Crystal record: BaCu2Si (Pmmn)

BaCu2Si was built from BaNi2Si (Pmmn) by replacing Ni by Cu.

How was it computed?
We optimised the atoms and lattice with plane-wave r2SCAN in our DFT code, keeping the symmetry. For comparison we relaxed it with the hybrid HSE06 (our DFT code) and PBEsol (our DFT code).

Computing times, on virtual CPUs of a shared AMD EPYC server
Method | k-points | One run
r2SCAN (our DFT code) | 10×6×7 | 2 min on 1 CPU
PBEsol (our DFT code) | 10×6×7 | 77 s on 1 CPU
r2SCAN+rVV10 (our DFT code) | 10×6×7 | 88 s on 1 CPU
mBEEF (VASP) | 10×6×7 | not given
HSE06 (our DFT code) | 8×5×6 | 1.8 min on 6 CPUs
One run is the wall time to compute the 8-atom cell from scratch, at fixed geometry with those k-points, plus any analysis of its bands, orbitals and charges, which differs between methods.

The resistivity is only the part that phonons cause in a perfect, ordered crystal, by the Boltzmann equation with harmonic phonons and no thermal expansion. In tests, half of 74 compounds measured 1.1 to 2 times r2SCAN's value, or 1.2 to 2.1 times PBEsol's, in part from their defects. A quarter measured more, carbides often several times as much, and a few about a third less than was computed. The mean over directions is the inverse of the mean conductivity, and is near a polycrystal's value. HSE06 tends to make a metal's bands too wide and its moments too large, so a GGA is often nearer to measurement.

Where are the atoms?
The crystal is orthorhombic (Pmmn). Its primitive cell in extended XYZ format, in Å:
8
Lattice="4.1951 0 0 0 6.6224 0 0 0 6.0798" pbc="T T T"
Si 2.098 0 2.172
Si 0 3.311 3.907
Cu 2.098 2.07 3.49
Cu 0 1.242 2.59
Cu 2.098 4.553 3.49
Cu 0 5.381 2.59
Ba 2.098 3.311 0.603
Ba 0 0 5.477

What does the calculation predict?
Property | Method and value
Formation energy (eV/atom) | r2SCAN gives −0.290, HSE06 gives −0.276, PBEsol gives −0.278
Volume per atom (Å³) | r2SCAN gives 21.11, HSE06 gives 21.53, PBEsol gives 20.43
Resistivity from phonons at 300 K (mean over directions), in μΩ cm | r2SCAN gives 28.9, PBEsol gives 34.6
Bulk modulus (GPa) | HSE06 gives 56, PBEsol gives 62

It has no band gap in r2SCAN. It has none in HSE06 either.

What is known of its stability?
At 0 K, r2SCAN finds no imaginary vibration in a supercell of 96 atoms.